Relaxed structures: GaAlN2

One point defect at a time was put into GaAlN2: N vacancy (next to 3 Al and 1 Ga); Ga vacancy; Al-on-Ga antisite. The perfect cell has 36 atoms. Its lattice was held, and the atoms relaxed.

A neutral N vacancy (next to 3 Al and 1 Ga) in GaAlN2 (P3m1), 36-atom cell, spin-polarized, relaxed in PBE (Quantum ESPRESSO):
{"group": "R3m", "cell": {"a": 9.521, "c": 15.439}, "sites": [["Al", "9b", 0.2213, 0.1106, 0.9437], ["Al", "9b", 0.2218, 0.1109, 0.2795], ["Al", "9b", 0.222, 0.4439, 0.2779], ["Ga", "3a", 0, 0, 0.1164], ["Ga", "3a", 0, 0, 0.4447], ["Ga", "3a", 0, 0, 0.7773], ["Ga", "18c", 0.002, 0.3342, 0.7781], ["N", "3a", 0, 0, 0.5737], ["N", "3a", 0, 0, 0.9056], ["N", "9b", 0.2216, 0.4433, 0.7327], ["N", "9b", 0.2219, 0.4438, 0.0692], ["N", "9b", 0.2219, 0.4438, 0.4015], ["N", "18c", 0.0019, 0.335, 0.9066]]}

A neutral Al-on-Ga antisite in GaAlN2 (P3m1), 36-atom cell, relaxed in PBE (Quantum ESPRESSO):
{"group": "R3m", "cell": {"a": 9.521, "c": 15.439}, "sites": [["Al", "3a", 0, 0, 0.4446], ["Al", "9b", 0.2214, 0.1107, 0.6103], ["Al", "9b", 0.2218, 0.1109, 0.2785], ["Al", "9b", 0.2221, 0.1111, 0.9445], ["Ga", "3a", 0, 0, 0.112], ["Ga", "3a", 0, 0, 0.7784], ["Ga", "18c", 0.0001, 0.3328, 0.445], ["N", "3a", 0, 0, 0.2404], ["N", "3a", 0, 0, 0.5697], ["N", "3a", 0, 0, 0.9069], ["N", "9b", 0.2167, 0.1083, 0.4027], ["N", "9b", 0.2218, 0.1109, 0.7342], ["N", "9b", 0.2222, 0.4444, 0.7349], ["N", "18c", 0.0003, 0.3333, 0.9071]]}
